Mg2AuGe (F-43m)

This crystal was modelled from Mg2CuGe (F-43m; itself made from Li2ZnGe by substitution) by replacing Cu by Au.

Structure relaxed by r2SCAN in the program VASP. Relaxed separately: PBE (GPAW) and the machine-learned potential PET-OMat-S.

Computing times, on virtual CPUs of a shared server
Method | k-points | One run
r2SCAN (VASP) | 10×10×10 | not given
r2SCAN (GPAW) | 10×10×10 | 1.9 min on 2 CPUs
PBE (GPAW) | 10×10×10 | 40 s on 2 CPUs
rSCAN (GPAW) | 10×10×10 | 2 min on 2 CPUs
PET-OMat-S | n/a | under 1 s on 1 CPU
One run is the wall time to compute the 4-atom cell from scratch, at fixed geometry with those k-points, plus any analysis of its bands, orbitals and charges, which differs between methods.

A machine-learned potential finds that this structure, once disturbed, distorts and gains at least 223 meV per atom. The density of states is a broadened average over interpolated bands, and can be 20% or more from the value at the Fermi level itself. The Fermi velocity is from interpolated bands, which at times puts it 10 to 20% too low.

Formation energy (eV/atom): r2SCAN gives −0.054, PBE gives −0.119, PET-OMat-S gives −0.133
Volume per atom (Å³): r2SCAN gives 18.47, PBE gives 19.16, PET-OMat-S gives 18.94
Density of states at E_F (states/eV per atom): r2SCAN gives 0.49, PBE gives 0.51
Highest phonon at Γ (cm⁻¹): PBE gives 239, PET-OMat-S gives 242
Mean Fermi velocity (10⁵ m/s): r2SCAN gives 8.4, PBE gives 8.2

It has no band gap in r2SCAN.

At 0 K, PBE finds no imaginary vibration at the zone centre, though PET-OMat-S finds it unstable against strain.

The crystal is cubic (F-43m). Its primitive cell in POSCAR format:
Mg2AuGe
1.0
0 3.3304 3.3304
3.3304 0 3.3304
3.3304 3.3304 0
Mg Au Ge
2 1 1
Direct
0.75 0.75 0.75
0 0 0
0.25 0.25 0.25
0.5 0.5 0.5